Computed properties of TiRhAuSn (F-43m)

This crystal was modelled from TiRhCuSn (F-43m) by replacing Cu by Au.

We optimised the atoms and lattice with plane-wave r2SCAN in our DFT code, keeping the symmetry. For comparison we relaxed it with the hybrid HSE06 (our DFT code) and PBEsol (our DFT code).

Computing times, on virtual CPUs of a shared AMD EPYC server
Method | k-points | One run
r2SCAN (our DFT code) | 11×11×11 | 33 s on 1 CPU
r2SCAN (VASP) | 11×11×11 | not given
PBEsol (our DFT code) | 11×11×11 | 15 s on 1 CPU
LAK (VASP) | 11×11×11 | not given
TASK (VASP) | 11×11×11 | not given
HSE06 (our DFT code) | 10×10×10 | 30 s on 8 CPUs
HISS (our DFT code) | 10×10×10 | 34 s on 8 CPUs
PBEsol+DMFT (w2dynamics) | 16×16×16 | not given
One run is the wall time to compute the 4-atom cell from scratch, at fixed geometry with those k-points, plus any analysis of its bands, orbitals and charges, which differs between methods. DMFT's k-points and times are for primitive cells, which can have fewer atoms, and one run covers its bands and all the iterations of its loop.

A machine-learned potential finds that this structure, once disturbed, distorts and gains at least 32 meV per atom. The Fermi velocity is from interpolated bands, which at times puts it 10 to 20% too low. HSE06 tends to make a metal's bands too wide and its moments too large, so a GGA is often nearer to measurement. The density of states is a broadened average over interpolated bands, and can be 20% or more from the value at the Fermi level itself.

data_TiRhAuSn
_symmetry_space_group_name_H-M 'F-43m'
_symmetry_Int_Tables_number 216
_cell_length_a 6.474
_cell_length_b 6.474
_cell_length_c 6.474
_cell_angle_alpha 90
_cell_angle_beta 90
_cell_angle_gamma 90
loop_
_atom_site_label
_atom_site_fract_x
_atom_site_fract_y
_atom_site_fract_z
Ti1 0 0 0
Au1 0.25 0.25 0.75
Rh1 0.25 0.25 0.25
Sn1 0 0 0.5

Property | Method and value
Formation energy (eV/atom) | r2SCAN gives −0.387, HSE06 gives −0.477, PBEsol gives −0.402
Volume per atom (Å³) | r2SCAN gives 16.96, HSE06 gives 16.82, PBEsol gives 16.67
Density of states at E_F (states/eV per atom) | r2SCAN gives 0.67, HSE06 gives 0.49, PBEsol gives 0.73
Highest phonon at Γ (cm⁻¹) | HSE06 gives 184, PBEsol gives 172
Mean Fermi velocity (10⁵ m/s) | r2SCAN gives 3.3, HSE06 gives 4.3, PBEsol gives 3.0

It has no band gap in r2SCAN, and the states at the Fermi level are mainly Ti d and Rh d. It has none in HSE06 or HISS either. Dynamical mean-field theory (PBEsol+DMFT in w2dynamics; U = 4.5 eV and J = 0.67 eV on Rh d; U = 3.7 eV and J = 0.57 eV on Ti d) describes the paramagnet at 600 K. Such results depend on U and J. The paramagnet is a Fermi liquid. It has a mass enhancement of 1.2 and no large unscreened d moment.

At 0 K, PBEsol finds it unstable against strain, though HSE06 finds no imaginary vibration at the zone centre.